Magnetic moments of Nb4NiSi3 (I4/mcm)

The starting structure is that of Nb4CrSi3 (I4/mcm), with Cr replaced by Ni.

VASP relaxed the atoms and the lattice in PBE, with PBE PAW potentials (Si, Ni_pv, Nb_pv), a 520 eV cutoff, Gaussian smearing of 0.1 eV and 6×6×6 k-points along the computed cell's own vectors. The spins are collinear and spin–orbit coupling is left out, so no moment has an orbital part. An atom's moment is the part within a sphere round it, so the atoms' moments needn't add up to the cell's.

Computing times, on virtual CPUs of a shared Intel Xeon server
Method | k-points | Work | Runs | Total CPU time
PBE (VASP) | 6×6×6 | 1 cell of 16 atoms, relaxed | 3 | 87 min
A total includes any relaxation, mostly from another method's geometry, and further runs for band edges, spin states, other properties or references, whose cells and meshes can differ.

The PBE formation energy is against the pure elements, each relaxed by the same method, and has no fitted corrections. In a test on known compounds, such values lay typically 0.05 eV per atom from measured enthalpies, and over 0.18 in one case of ten. It doesn't show whether the crystal is stable against other compounds.

Property | Method and value
Net spin moment of the 16-atom cell | PBE gives 0.06 μB
Formation energy | PBE gives −0.632 eV/atom
Volume | PBE gives 15.18 Å³ per atom

In PBE the state given has no atom with a moment of 0.1 μB or more, and no gap or one of under 0.1 eV. Its spins started with sizes of 1.5 μB on Ni. The crystal was first relaxed from a start with parallel spins, and one other pattern of signs was then tried at that geometry. That ended with much the same moments as the first. An order that wasn't tried may lie lower. The relaxation kept the symmetry of the atoms and their starting spins. Any distortions of under 0.02 Å were then averaged out.

The crystal is tetragonal, I4/mcm (No. 140), with a = 9.917 Å, c = 4.940 Å. These and the sites are of the conventional cell, and the computed one has 16 atoms.

Element | Site | Position | Spin moment in PBE (μB)
Si | 8h | 0.1468, 0.3532, 0 | 0.00
Si | 4a | 0, 0, 1/4 | 0.00
Ni | 4b | 0, 1/2, 1/4 | 0.03
Nb | 16k | 0.2162, 0.0855, 0 | 0.00